Relaxed structures: NbWRuCo5

One point defect at a time was put into NbWRuCo5: Nb vacancy; W-on-Nb antisite; W-on-Ru antisite. The perfect cell has 32 atoms. Its lattice was held, and the atoms relaxed.

A neutral Nb vacancy in NbWRuCo5 (Pmm2), 32-atom cell, relaxed in r2SCAN:
{"group": "Fmm2", "cell": {"a": 7.303, "b": 14.475, "c": 14.506}, "sites": [["Co", "8b", 0.25, 0.25, 0.121], ["Co", "8b", 0.25, 0.25, 0.3784], ["Co", "8c", 0, 0.1233, 0.3759], ["Co", "8c", 0, 0.1256, 0.8783], ["Co", "8d", 0.2438, 0, 0.3753], ["Co", "8d", 0.2486, 0, 0.1218], ["Co", "16e", 0.242, 0.1213, 0.2531], ["Co", "16e", 0.2496, 0.1254, 0.4962], ["Nb", "4a", 0, 0, 0.7534], ["Nb", "8c", 0, 0.2456, 0.7534], ["Ru", "8c", 0, 0.1199, 0.1277], ["Ru", "8c", 0, 0.1246, 0.6223], ["W", "4a", 0, 0, 0.4974], ["W", "4a", 0, 0, 0.993], ["W", "8c", 0, 0.2479, 0.9988]]}

A neutral Nb vacancy in NbWRuCo5 (Pmm2), 32-atom cell, relaxed in PBEsol:
{"group": "Fmm2", "cell": {"a": 7.26, "b": 14.437, "c": 14.472}, "sites": [["Co", "8b", 0.25, 0.25, 0.1212], ["Co", "8b", 0.25, 0.25, 0.3781], ["Co", "8c", 0, 0.1234, 0.3758], ["Co", "8c", 0, 0.1256, 0.878], ["Co", "8d", 0.2432, 0, 0.375], ["Co", "8d", 0.2482, 0, 0.122], ["Co", "16e", 0.2411, 0.1209, 0.253], ["Co", "16e", 0.2499, 0.1253, 0.9965], ["Nb", "4a", 0, 0, 0.7536], ["Nb", "8c", 0, 0.2456, 0.7534], ["Ru", "8c", 0, 0.1198, 0.128], ["Ru", "8c", 0, 0.1246, 0.6227], ["W", "4a", 0, 0, 0.4976], ["W", "4a", 0, 0, 0.9926], ["W", "8c", 0, 0.2485, 0.9982]]}

A neutral W-on-Nb antisite in NbWRuCo5 (Pmm2), 32-atom cell, relaxed in r2SCAN:
{"group": "Fmm2", "cell": {"a": 7.303, "b": 14.475, "c": 14.506}, "sites": [["Co", "8b", 0.25, 0.25, 0.1213], ["Co", "8b", 0.25, 0.25, 0.3778], ["Co", "8c", 0, 0.1237, 0.3766], ["Co", "8c", 0, 0.125, 0.8775], ["Co", "8d", 0.2463, 0, 0.3768], ["Co", "8d", 0.2475, 0, 0.1228], ["Co", "16e", 0.2468, 0.1234, 0.2533], ["Co", "16e", 0.2498, 0.1247, 0.9968], ["Nb", "4a", 0, 0, 0.7534], ["Nb", "8c", 0, 0.2493, 0.7531], ["Ru", "8c", 0, 0.1241, 0.1233], ["Ru", "8c", 0, 0.1248, 0.6228], ["W", "4a", 0, 0, 0.2528], ["W", "4a", 0, 0, 0.4984], ["W", "4a", 0, 0, 0.9965], ["W", "8c", 0, 0.2497, 0.4973]]}

A neutral W-on-Nb antisite in NbWRuCo5 (Pmm2), 32-atom cell, relaxed in PBEsol:
{"group": "Fmm2", "cell": {"a": 7.26, "b": 14.437, "c": 14.472}, "sites": [["Co", "8b", 0.25, 0.25, 0.1214], ["Co", "8b", 0.25, 0.25, 0.3776], ["Co", "8c", 0, 0.1237, 0.3765], ["Co", "8c", 0, 0.1249, 0.8774], ["Co", "8d", 0.2465, 0, 0.3767], ["Co", "8d", 0.2475, 0, 0.1229], ["Co", "16e", 0.247, 0.1236, 0.2534], ["Co", "16e", 0.2498, 0.1247, 0.9967], ["Nb", "4a", 0, 0, 0.7535], ["Nb", "8c", 0, 0.2494, 0.7533], ["Ru", "8c", 0, 0.1242, 0.1235], ["Ru", "8c", 0, 0.1248, 0.623], ["W", "4a", 0, 0, 0.2529], ["W", "4a", 0, 0, 0.4981], ["W", "4a", 0, 0, 0.9963], ["W", "8c", 0, 0.2497, 0.497]]}

A neutral W-on-Ru antisite in NbWRuCo5 (Pmm2), 32-atom cell, relaxed in r2SCAN:
{"group": "Fmm2", "cell": {"a": 7.303, "b": 14.475, "c": 14.506}, "sites": [["Co", "4a", 0, 0, 0.2523], ["Co", "4a", 0, 0, 0.7532], ["Co", "8b", 0.25, 0.25, 0.1284], ["Co", "8b", 0.25, 0.25, 0.3717], ["Co", "8c", 0, 0.2497, 0.2524], ["Co", "8d", 0.2471, 0, 0.1292], ["Co", "8d", 0.2482, 0, 0.8708], ["Co", "16e", 0.248, 0.1252, 0.9964], ["Co", "16e", 0.2499, 0.1251, 0.2529], ["Nb", "8c", 0, 0.1244, 0.6277], ["Nb", "8c", 0, 0.1281, 0.1312], ["Ru", "4a", 0, 0, 0.4975], ["Ru", "8c", 0, 0.2492, 0.9975], ["W", "4a", 0, 0, 0.9973], ["W", "8c", 0, 0.1247, 0.3729], ["W", "8c", 0, 0.1279, 0.8693]]}

A neutral W-on-Ru antisite in NbWRuCo5 (Pmm2), 32-atom cell, relaxed in PBEsol:
{"group": "Fmm2", "cell": {"a": 7.26, "b": 14.437, "c": 14.472}, "sites": [["Co", "4a", 0, 0, 0.2521], ["Co", "4a", 0, 0, 0.7531], ["Co", "8b", 0.25, 0.25, 0.1283], ["Co", "8b", 0.25, 0.25, 0.3718], ["Co", "8c", 0, 0.2497, 0.2523], ["Co", "8d", 0.2472, 0, 0.1292], ["Co", "8d", 0.2482, 0, 0.8708], ["Co", "16e", 0.2482, 0.1252, 0.9965], ["Co", "16e", 0.2499, 0.1251, 0.2528], ["Nb", "8c", 0, 0.1244, 0.6278], ["Nb", "8c", 0, 0.1281, 0.1312], ["Ru", "4a", 0, 0, 0.4977], ["Ru", "8c", 0, 0.2493, 0.9977], ["W", "4a", 0, 0, 0.9977], ["W", "8c", 0, 0.1247, 0.3727], ["W", "8c", 0, 0.1278, 0.8693]]}
